Relaxed structures: TaPt6Ni2

In TaPt6Ni2, every Pt atom was replaced by Cu, Pd, Ir or Au. Each began in the structure of TaPt6Ni2, and the atoms and the lattice relaxed within its symmetry.

TaPt6Ni2 (C2/m), relaxed in PBEsol (VASP):
{"group": "C2/m", "cell": {"a": 8.604, "b": 3.838, "c": 8.171, "beta": 108.47}, "sites": [["Ni", "4i", 0.1636, 0.5, 0.2206], ["Pt", "4i", 0, 0, 0.6758], ["Pt", "4i", 0.1651, 0.5, 0.8912], ["Pt", "4i", 0.1671, 0.5, 0.5542], ["Ta", "2a", 0, 0, 0]]}

TaCu6Ni2 (C2/m), relaxed in PBEsol (VASP):
{"group": "C2/m", "cell": {"a": 8.339, "b": 3.519, "c": 7.746, "beta": 110.57}, "sites": [["Cu", "4i", 0.0024, 0, 0.662], ["Cu", "4i", 0.1668, 0.5, 0.5506], ["Cu", "4i", 0.1683, 0.5, 0.8804], ["Ni", "4i", 0.163, 0.5, 0.2257], ["Ta", "2a", 0, 0, 0]]}

TaPd6Ni2 (C2/m), relaxed in PBEsol (VASP):
{"group": "C2/m", "cell": {"a": 8.548, "b": 3.822, "c": 8.061, "beta": 108.41}, "sites": [["Ni", "4i", 0.1622, 0.5, 0.2169], ["Pd", "4i", 0.0011, 0, 0.326], ["Pd", "4i", 0.1662, 0.5, 0.8892], ["Pd", "4i", 0.1683, 0.5, 0.5556], ["Ta", "2a", 0, 0, 0]]}

TaIr6Ni2 (C2/m), relaxed in PBEsol (VASP):
{"group": "C2/m", "cell": {"a": 8.455, "b": 3.788, "c": 8.057, "beta": 107.49}, "sites": [["Ir", "4i", 0.0056, 0, 0.3318], ["Ir", "4i", 0.165, 0.5, 0.8824], ["Ir", "4i", 0.1656, 0.5, 0.5537], ["Ni", "4i", 0.1698, 0.5, 0.2239], ["Ta", "2a", 0, 0, 0]]}

TaAu6Ni2 (C2/m), relaxed in PBEsol (VASP):
{"group": "C2/m", "cell": {"a": 9.088, "b": 3.851, "c": 8.431, "beta": 108.07}, "sites": [["Au", "4i", 0.0009, 0, 0.3261], ["Au", "4i", 0.1705, 0.5, 0.5581], ["Au", "4i", 0.1711, 0.5, 0.8921], ["Ni", "4i", 0.1464, 0.5, 0.2064], ["Ta", "2a", 0, 0, 0]]}

TaAu6Ni2 (C2/m), held on the lattice of TaPt6Ni2, relaxed in r2SCAN (VASP):
{"group": "C2/m", "cell": {"a": 8.648, "b": 3.866, "c": 8.215, "beta": 108.3}, "sites": [["Au", "4i", 0.0037, 0, 0.6743], ["Au", "4i", 0.1691, 0.5, 0.8927], ["Au", "4i", 0.1709, 0.5, 0.5567], ["Ni", "4i", 0.1533, 0.5, 0.212], ["Ta", "2a", 0, 0, 0]]}

TaAu6Ni2 (C2/m), held on the lattice of TaPt6Ni2, relaxed in PBEsol (VASP):
{"group": "C2/m", "cell": {"a": 8.603, "b": 3.838, "c": 8.171, "beta": 108.46}, "sites": [["Au", "4i", 0.0038, 0, 0.6741], ["Au", "4i", 0.1686, 0.5, 0.8927], ["Au", "4i", 0.1707, 0.5, 0.5567], ["Ni", "4i", 0.1546, 0.5, 0.2131], ["Ta", "2a", 0, 0, 0]]}
